Relaxed structures: FeCoSi4

Biaxial strain was applied to FeCoSi4 in the (0001) plane. Positive strain is tensile. Indices refer to the conventional cell of the ordered crystal (R-3m). On the cubic axes of the simpler crystal in which Fe and Co aren't told apart, (0001) is of the type {111}. The atoms and the rest of the lattice relaxed, so that the only stress is the imposed one.

FeCoSi4 (R-3m), relaxed in PBEsol (GPAW):
{"group": "R-3m", "cell": {"a": 3.78, "c": 18.491}, "sites": [["Co", "3b", 0, 0, 0.5], ["Fe", "3a", 0, 0, 0], ["Si", "6c", 0, 0, 0.1254], ["Si", "6c", 0, 0, 0.3749]]}

FeCoSi4 (R-3m), -2.4% biaxial strain in the (0001) plane, relaxed in PBEsol (GPAW):
{"group": "R-3m", "cell": {"a": 3.689, "c": 19.048}, "sites": [["Co", "3b", 0, 0, 0.5], ["Fe", "3a", 0, 0, 0], ["Si", "6c", 0, 0, 0.1223], ["Si", "6c", 0, 0, 0.3787]]}

FeCoSi4 (R-3m), -1.2% biaxial strain in the (0001) plane, relaxed in PBEsol (GPAW):
{"group": "R-3m", "cell": {"a": 3.734, "c": 18.752}, "sites": [["Co", "3b", 0, 0, 0.5], ["Fe", "3a", 0, 0, 0], ["Si", "6c", 0, 0, 0.1239], ["Si", "6c", 0, 0, 0.3768]]}

FeCoSi4 (R-3m), +1.2% biaxial strain in the (0001) plane, relaxed in PBEsol (GPAW):
{"group": "R-3m", "cell": {"a": 3.825, "c": 18.269}, "sites": [["Co", "3b", 0, 0, 0.5], ["Fe", "3a", 0, 0, 0], ["Si", "6c", 0, 0, 0.1267], ["Si", "6c", 0, 0, 0.3733]]}

FeCoSi4 (R-3m), +2.4% biaxial strain in the (0001) plane, relaxed in PBEsol (GPAW):
{"group": "R-3m", "cell": {"a": 3.87, "c": 18.078}, "sites": [["Co", "3b", 0, 0, 0.5], ["Fe", "3a", 0, 0, 0], ["Si", "6c", 0, 0, 0.1279], ["Si", "6c", 0, 0, 0.3717]]}

FeCoSi4 (R-3m), +2.4% biaxial strain in the (0001) plane, other dimensions held, relaxed in PBEsol (GPAW):
{"group": "R-3m", "cell": {"a": 3.87, "c": 18.491}, "sites": [["Co", "3b", 0, 0, 0.5], ["Fe", "3a", 0, 0, 0], ["Si", "6c", 0, 0, 0.1267], ["Si", "6c", 0, 0, 0.3732]]}
